Crystal record: Ni3Sb2PBr (C2)

The starting structure is that of Ni3Bi2S2 (I2_13), with S replaced by equal parts of P and Br and Bi replaced by Sb in one ordered arrangement.

We optimised the atoms and lattice with plane-wave PBEsol, keeping the symmetry. For comparison we relaxed it with the machine-learned potential MACE-MPA-0.

Computing times, on virtual CPUs of a shared Intel Xeon (Granite Rapids) server
Method | k-points | One run
PBEsol | 6×6×6 | 4.7 min on 2 CPUs
r2SCAN | 6×6×6 | 4.1 min on 2 CPUs
MACE-MPA-0 | n/a | under 1 s on 1 CPU
One run is the wall time to compute the 14-atom cell from scratch, at fixed geometry with those k-points, plus any analysis of its bands, orbitals and charges, which differs between methods.

A machine-learned potential finds that this structure, once disturbed, distorts and gains at least 11 meV per atom. The density of states is a broadened average over interpolated bands, and can be 20% or more from the value at the Fermi level itself. The properties listed below are for a state with no moment on Ni. The formation energy's elemental references include the Br2 molecule and orthorhombic P. The k-mesh alone can make changes of about 3% in the density of states, so its trend here is hardly resolved.

Property | PBEsol | MACE-MPA-0
Formation energy (eV/atom) | −0.172 | −0.172
Volume per atom (Å³) | 17.16 | 18.80
Density of states within 0.4 eV of E_F (states/eV per atom) | 0.52 | n/a

It has no band gap in PBEsol.

At 0 K, MACE-MPA-0 finds a vibration that is very soft or unstable.

data_Ni3Sb2PBr
_symmetry_space_group_name_H-M 'C2'
_symmetry_Int_Tables_number 5
_cell_length_a 11.081
_cell_length_b 7.804
_cell_length_c 7.821
_cell_angle_alpha 90
_cell_angle_beta 134.73
_cell_angle_gamma 90
loop_
_atom_site_label
_atom_site_fract_x
_atom_site_fract_y
_atom_site_fract_z
P1 0.2255 0.2876 0.7678
Ni1 0 0.7239 0.5
Ni2 0 0.7531 0
Ni3 0.2296 0.2561 0.5002
Ni4 0.2369 0.5169 0.2158
Br1 0.2043 0.2093 0.1714
Sb1 0.0157 0.9835 0.2992
Sb2 0.0145 0.5081 0.2647